Monoclinic Cs3RbCr2O5 from first principles

The starting structure is that of Cs4Sb2O5 (Cm), with Sb replaced by Cr, and the Cs on one of its sites replaced by Rb.

VASP relaxed the atoms and the lattice in PBE+U, with PBE PAW potentials (O, Cr_pv, Rb_sv, Cs_sv), a 520 eV cutoff, Gaussian smearing of 0.05 eV, U = 3.7 eV on Cr d and 4×4×3 k-points along the computed cell's own vectors. r2SCAN was run once at that geometry, with no U, from the same starting spins. Its potential for Cr has the 3p shell in the core. The spins are collinear and spin–orbit coupling is left out, so no moment has an orbital part. An atom's moment is the part within a sphere round it, so the atoms' moments needn't add up to the cell's. In a test, such moments on V to Ni lay typically 0.2 to 0.4 μB from measured ordered moments. In a test, a search of spin orders like the one below ended with antiparallel spins for three in four known antiferromagnets, and with parallel ones for seven in eight ferromagnets.

Computing times, on virtual CPUs of a shared Intel Xeon server
Method | k-points | Work | Runs | Total CPU time
PBE+U (VASP) | 4×4×3 | 1 cell of 11 atoms, relaxed | 19 | 4.8 h
r2SCAN (VASP) | 4×4×3 | 1 cell of 11 atoms, fixed geometry | 1 | 30 min
A total includes any relaxation, mostly from another method's geometry, and further runs for band edges, spin states, other properties or references, whose cells and meshes can differ.

A machine-learned potential finds that the relaxed structure, once disturbed, distorts and gains about 16 meV per atom or more. The atoms moved far, or the cell changed much in shape, as it relaxed. So its bonds may not be those of the starting structure. The PBE+U formation energy is against the pure elements, each relaxed by the same method but with no U on Cr. It includes the fitted corrections of Wang et al. (2021) that the Materials Project uses: −0.687 eV for each O and −1.999 eV for each Cr. In a test on known compounds, such values lay typically 0.05 eV per atom from measured enthalpies, and over 0.18 in one case of ten. It doesn't show whether the crystal is stable against other compounds.

Property | Method and value
Net spin moment of the 11-atom cell | PBE+U gives 6.00 μB, r2SCAN gives 6.00 μB
Formation energy | PBE+U gives −1.739 eV/atom
Volume | PBE+U gives 29.64 Å³ per atom

In PBE+U the state given has parallel spins, and a gap at the computed k-points. Its spins started with sizes of 4 μB on Cr. The crystal was first relaxed from a start with parallel spins, and two other patterns of signs were then tried at that geometry. The first state is the one given. The nearest other had antiparallel spins that cancel, and lay within 1 meV per atom of Cr of it, above or below. So small a difference leaves the true order open. The relaxation kept the symmetry of the atoms and their starting spins. Any distortions of under 0.02 Å were then averaged out.

The crystal is monoclinic (Cm). Its 11-atom cell in JSON:
{"lattice_angstrom": [[5.9215, -3.4071, -0.1659], [5.9215, 3.4071, -0.1659], [-1.7148, 0.0, 8.1276]], "species": ["O", "O", "O", "O", "O", "Cr", "Cr", "Rb", "Cs", "Cs", "Cs"], "fractional": [[0.8218, 0.3696, 0.8068], [0.1552, 0.6045, 0.1978], [0.6045, 0.1552, 0.1978], [0.3696, 0.8218, 0.8068], [0.5651, 0.5651, 0.4665], [0.5816, 0.5816, 0.6957], [0.4271, 0.4271, 0.3015], [0.275, 0.275, 0.8959], [0.9419, 0.9419, 0.9354], [0.0326, 0.0326, 0.467], [0.6825, 0.6825, 0.1576]]}

Spin moments in μB, in the same order of atoms:
PBE+U: −0.07 −0.07 −0.07 −0.07 −0.08 2.90 2.89 0.00 0.00 0.00 0.01
r2SCAN: −0.05 −0.04 −0.04 −0.05 −0.08 2.76 2.75 0.00 0.00 0.00 0.01